Relaxed structures: CoNiAl2

Films of CoNiAl2 with (110) faces were cut to different thicknesses. Each has the bulk's composition, and bare surfaces. Indices refer to the conventional cell of the ordered crystal (Pmm2). The in-plane lattice was held at the bulk's, and all atoms relaxed.

The (110) surface of CoNiAl2 (Pmm2), 4.3 Å film, relaxed in PBE (GPAW):
8
Lattice="5.0542 0 0 0 4.5446 0 0 0 15.1682" pbc="T T F"
Al 1.122 0.627 6.348
Al 2.661 2.927 6.358
Ni 3.684 0.658 6.618
Co 0.114 2.901 6.678
Co 0.114 1.396 8.49
Ni 3.684 3.638 8.55
Al 2.661 1.369 8.81
Al 1.122 3.669 8.82

The (110) surface of CoNiAl2 (Pmm2), 6.5 Å film, relaxed in PBE (GPAW):
12
Lattice="5.0542 0 0 0 4.5446 0 0 0 17.3365" pbc="T T F"
Al 2.685 2.919 6.331
Al 1.099 0.621 6.354
Ni 3.695 0.621 6.648
Co 0.12 2.863 6.661
Co 0.111 1.349 8.668
Al 2.631 1.349 8.668
Al 1.131 3.622 8.668
Ni 3.673 3.622 8.668
Ni 3.695 2.078 10.689
Co 0.12 4.38 10.676
Al 1.099 2.078 10.983
Al 2.685 4.325 11.005

The (110) surface of CoNiAl2 (Pmm2), 8.7 Å film, relaxed in PBE (GPAW):
16
Lattice="5.0542 0 0 0 4.5446 0 0 0 19.5047" pbc="T T F"
Al 1.106 0.636 6.344
Al 2.683 2.937 6.332
Ni 3.701 0.627 6.628
Co 0.112 2.875 6.678
Co 0.128 1.379 8.624
Al 2.667 1.396 8.641
Ni 3.671 3.646 8.694
Al 1.095 3.684 8.689
Al 1.095 1.962 10.816
Ni 3.671 2 10.811
Al 2.667 4.249 10.864
Co 0.128 4.266 10.88
Co 0.112 2.77 12.827
Ni 3.701 0.474 12.877
Al 1.106 0.465 13.161
Al 2.683 2.709 13.173
